Relaxed structures: MgZn6O7

Biaxial strain was applied to MgZn6O7 in the (001) plane. Positive strain is tensile. Indices refer to the conventional cell of the ordered crystal (Cm). On the cubic axes of the simpler crystal in which Mg and Zn aren't told apart, (001) is of the type {311}. The atoms and the rest of the lattice relaxed, so that the only stress is the imposed one.

MgZn6O7 (Cm), +0.5% biaxial strain in the (001) plane, relaxed in PBE (VASP):
{"group": "Cm", "cell": {"a": 10.898, "b": 3.292, "c": 9.725, "beta": 95.38}, "sites": [["Mg", "2a", 0.1425, 0, 0.5701], ["O", "2a", 0.0363, 0.5, 0.8926], ["O", "2a", 0.1075, 0, 0.1791], ["O", "2a", 0.1777, 0.5, 0.4668], ["O", "2a", 0.249, 0, 0.7478], ["O", "2a", 0.3219, 0.5, 0.0356], ["O", "2a", 0.3929, 0, 0.3222], ["O", "2a", 0.4659, 0.5, 0.6069], ["Zn", "2a", 0.0004, 0, 0.9997], ["Zn", "2a", 0.0719, 0.5, 0.2866], ["Zn", "2a", 0.2151, 0.5, 0.8565], ["Zn", "2a", 0.2859, 0, 0.1428], ["Zn", "2a", 0.3555, 0.5, 0.4294], ["Zn", "2a", 0.4276, 0, 0.7139]]}

MgZn6O7 (Cm), +1% biaxial strain in the (001) plane, relaxed in PBE (VASP):
{"group": "Cm", "cell": {"a": 10.952, "b": 3.308, "c": 9.656, "beta": 95.05}, "sites": [["Mg", "2a", 0.1423, 0, 0.57], ["O", "2a", 0.0365, 0.5, 0.8926], ["O", "2a", 0.1077, 0, 0.1792], ["O", "2a", 0.1779, 0.5, 0.4669], ["O", "2a", 0.2492, 0, 0.7479], ["O", "2a", 0.3221, 0.5, 0.0357], ["O", "2a", 0.3931, 0, 0.3223], ["O", "2a", 0.4661, 0.5, 0.607], ["Zn", "2a", 0.0002, 0, 0.9996], ["Zn", "2a", 0.0716, 0.5, 0.2865], ["Zn", "2a", 0.2149, 0.5, 0.8565], ["Zn", "2a", 0.2857, 0, 0.1428], ["Zn", "2a", 0.3553, 0.5, 0.4294], ["Zn", "2a", 0.4273, 0, 0.7137]]}

MgZn6O7 (Cm), +1.5% biaxial strain in the (001) plane, relaxed in PBE (VASP):
{"group": "Cm", "cell": {"a": 11.007, "b": 3.325, "c": 9.586, "beta": 94.71}, "sites": [["Mg", "2a", 0.1422, 0, 0.57], ["O", "2a", 0.0366, 0.5, 0.8926], ["O", "2a", 0.1079, 0, 0.1792], ["O", "2a", 0.178, 0.5, 0.4669], ["O", "2a", 0.2494, 0, 0.748], ["O", "2a", 0.3223, 0.5, 0.0359], ["O", "2a", 0.3933, 0, 0.3224], ["O", "2a", 0.4662, 0.5, 0.607], ["Zn", "2a", 0, 0, 0.9994], ["Zn", "2a", 0.0714, 0.5, 0.2863], ["Zn", "2a", 0.2148, 0.5, 0.8565], ["Zn", "2a", 0.2856, 0, 0.1428], ["Zn", "2a", 0.3551, 0.5, 0.4294], ["Zn", "2a", 0.427, 0, 0.7136]]}

MgZn6O7 (Cm), +1.5% biaxial strain in the (001) plane, other dimensions held, relaxed in PBE (VASP):
{"group": "Cm", "cell": {"a": 11.006, "b": 3.325, "c": 9.792, "beta": 95.77}, "sites": [["Mg", "2a", 0.1423, 0, 0.5699], ["O", "2a", 0.0365, 0.5, 0.8929], ["O", "2a", 0.1078, 0, 0.1793], ["O", "2a", 0.1779, 0.5, 0.4669], ["O", "2a", 0.2493, 0, 0.7483], ["O", "2a", 0.3222, 0.5, 0.036], ["O", "2a", 0.3932, 0, 0.3224], ["O", "2a", 0.466, 0.5, 0.6072], ["Zn", "2a", 0.0002, 0, 0.9994], ["Zn", "2a", 0.0717, 0.5, 0.2862], ["Zn", "2a", 0.2149, 0.5, 0.8564], ["Zn", "2a", 0.2857, 0, 0.1426], ["Zn", "2a", 0.3552, 0.5, 0.4291], ["Zn", "2a", 0.4273, 0, 0.7136]]}
